Crystal record: AgHg2InTe3Se (Cm)

AgHg2InTe3Se was derived from AgHg2InSe4 (I-42m) by replacing 75% of the Se by Te in an ordered pattern.

Method
Our DFT code relaxed the cell in r2SCAN, with our DFT code's soft PAW datasets, plane waves to 500 eV, Gaussian smearing of 0.02 eV. A copy was also relaxed with the hybrid HSE06 (VASP) and PBEsol (our DFT code).

Computing times, on virtual CPUs of a shared AMD EPYC server
Method | k-points | One run
r2SCAN (our DFT code) | 5×5×5 | 3.2 min on 1 CPU
PBEsol (our DFT code) | 5×5×5 | 2 min on 1 CPU
MS0 (VASP) | 5×5×5 | not given
LAK (VASP) | 5×5×5 | not given
LC-ωPBE (our DFT code) | 3×3×3 | 1.7 min on 2 CPUs
HSE06 (VASP) | 3×3×3 | not given
One run is the wall time to compute the 8-atom cell from scratch, at fixed geometry with those k-points, plus any analysis of its bands, orbitals and charges, which differs between methods. Semilocal runs correct the energies, forces and stresses of LC-ωPBE (our DFT code) and HSE06 (VASP) for a coarse k-mesh, and a single run's time leaves them out.

Spin-orbit coupling is left out of the properties listed below, though the crystal holds Hg and Te. The HSE06 k-mesh is coarse, which can put its gap about 0.1 eV off.

Structure
data_AgHg2InTe3Se
_symmetry_space_group_name_H-M 'Cm'
_symmetry_Int_Tables_number 8
_cell_length_a 9.136
_cell_length_b 9.119
_cell_length_c 7.815
_cell_angle_alpha 90
_cell_angle_beta 125.26
_cell_angle_gamma 90
loop_
_atom_site_label
_atom_site_fract_x
_atom_site_fract_y
_atom_site_fract_z
Te1 0.8703 0 0.2388
Te2 0.3749 0.2536 0.7555
Se1 0.3776 0 0.2469
Ag1 0.0225 0 0.0122
In1 0.492 0 0.0059
Hg1 0.4939 0.2439 0.4926

In has 1 Se at 2.63 and 3 Te at 2.81 to 2.83 Å; Ag has 1 Se at 2.65 and 3 Te at 2.79 to 2.81 Å; Hg has 1 Se at 2.72 and 3 Te at 2.83 to 2.84 Å.

Properties
Property | r2SCAN | HSE06 | PBEsol
Band gap (eV) | 0.00 | 0.42 | 0.00
Formation energy (eV/atom) | −0.308 | −0.362 | −0.205
Volume per atom (Å³) | 33.22 | 33.19 | 32.25
Bulk modulus (GPa) | n/a | n/a | 45
Shear modulus (GPa) | n/a | n/a | 14
Debye temperature from elasticity (K) | n/a | n/a | 150

It has no band gap in r2SCAN.

Stability
At 0 K, r2SCAN finds no imaginary vibration at the zone centre. Its r2SCAN energy of mixing from AgHg2InSe4 and AgHg2InTe4 in the I-42m structure is +6 meV/atom.